RuPdGe2 (Pmc21)

This crystal was modelled from IrPdGe2 (Pmc21; itself made from PdNiGe2 by substitution) by replacing Ir by Ru.

How was it computed?
r2SCAN: meta-GGA DFT (VASP), gave the structure
PBEsol: plane-wave DFT (Quantum ESPRESSO), relaxed for itself
PET-OMAD-S: machine-learned potential, relaxed for itself
optB88-vdW: plane-wave DFT (VASP), relaxed for itself

Computing times, on virtual CPUs of a shared Intel Xeon server
Method | k-points | One run
r2SCAN (VASP) | 10×6×7 | not given
PBEsol (Quantum ESPRESSO) | 10×6×7 | 2.1 min on 8 CPUs
optB88-vdW (VASP) | 10×6×7 | not given
PET-OMAD-S | n/a | under 1 s on 1 CPU
One run is the wall time to compute the 8-atom cell from scratch, at fixed geometry with those k-points, plus any analysis of its bands, orbitals and charges, which differs between methods.

The density of states is a broadened average over interpolated bands, and can be 20% or more from the value at the Fermi level itself.

What does the calculation predict?
Formation energy (eV/atom): r2SCAN gives −0.370, PBEsol gives −0.417, PET-OMAD-S gives −0.422, optB88-vdW gives −0.321
Volume per atom (Å³): r2SCAN gives 15.34, PBEsol gives 15.05, PET-OMAD-S gives 15.03, optB88-vdW gives 15.94
Bulk modulus (GPa): PET-OMAD-S gives 164
Density of states at E_F (states/eV per atom): r2SCAN gives 0.14, PBEsol gives 0.19, optB88-vdW gives 0.20

It has no band gap in r2SCAN, and the states at the Fermi level are mainly Ru d and Pd d.

What is known of its stability?
At 0 K, PET-OMAD-S finds no imaginary vibration in a supercell of 16 atoms.

Where are the atoms?
The crystal is orthorhombic (Pmc21). Its primitive cell in extended XYZ format, in Å:
8
Lattice="3.2357 0 0 0 6.5301 0 0 0 5.8093" pbc="T T T"
Ge 1.618 4.562 1.813
Ge 1.618 1.968 4.718
Ge 0 5.368 4.028
Ge 0 1.162 1.124
Pd 0 2.941 2.897
Pd 0 3.589 5.802
Ru 1.618 0.342 2.88
Ru 1.618 6.188 5.784